Relaxed structures: ScRu

In ScRu, one Sc atom in 16 was replaced by Mn or Zr. All runs used one cell of 32 atoms, in which the atoms and the lattice relaxed.

Mn substituting for Sc in ScRu (Pm-3m), 1 in 16, spin-polarized, relaxed in r2SCAN (VASP):
{"group": "Fm-3m", "cell": {"a": 12.75}, "sites": [["Mn", "4b", 0, 0, 0.5], ["Ru", "32f", 0.1219, 0.1219, 0.3781], ["Ru", "32f", 0.1259, 0.1259, 0.1259], ["Sc", "4a", 0, 0, 0], ["Sc", "8c", 0.25, 0.25, 0.25], ["Sc", "24d", 0, 0.25, 0.25], ["Sc", "24e", 0, 0, 0.2511]]}

Mn substituting for Sc in ScRu (Pm-3m), 1 in 16, spin-polarized, relaxed in PBEsol (VASP):
{"group": "Fm-3m", "cell": {"a": 12.617}, "sites": [["Mn", "4b", 0, 0, 0.5], ["Ru", "32f", 0.1208, 0.1208, 0.3792], ["Ru", "32f", 0.126, 0.126, 0.126], ["Sc", "4a", 0, 0, 0], ["Sc", "8c", 0.25, 0.25, 0.25], ["Sc", "24d", 0, 0.25, 0.25], ["Sc", "24e", 0, 0, 0.2509]]}

Zr substituting for Sc in ScRu (Pm-3m), 1 in 16, relaxed in r2SCAN (VASP):
{"group": "Fm-3m", "cell": {"a": 12.812}, "sites": [["Ru", "32f", 0.1243, 0.1243, 0.3757], ["Ru", "32f", 0.1253, 0.1253, 0.1253], ["Sc", "4a", 0, 0, 0], ["Sc", "8c", 0.25, 0.25, 0.25], ["Sc", "24d", 0, 0.25, 0.25], ["Sc", "24e", 0, 0, 0.2482], ["Zr", "4b", 0, 0, 0.5]]}

Zr substituting for Sc in ScRu (Pm-3m), 1 in 16, relaxed in PBEsol (VASP):
{"group": "Fm-3m", "cell": {"a": 12.691}, "sites": [["Ru", "32f", 0.1243, 0.1243, 0.3757], ["Ru", "32f", 0.1253, 0.1253, 0.1253], ["Sc", "4a", 0, 0, 0], ["Sc", "8c", 0.25, 0.25, 0.25], ["Sc", "24d", 0, 0.25, 0.25], ["Sc", "24e", 0, 0, 0.2481], ["Zr", "4b", 0, 0, 0.5]]}
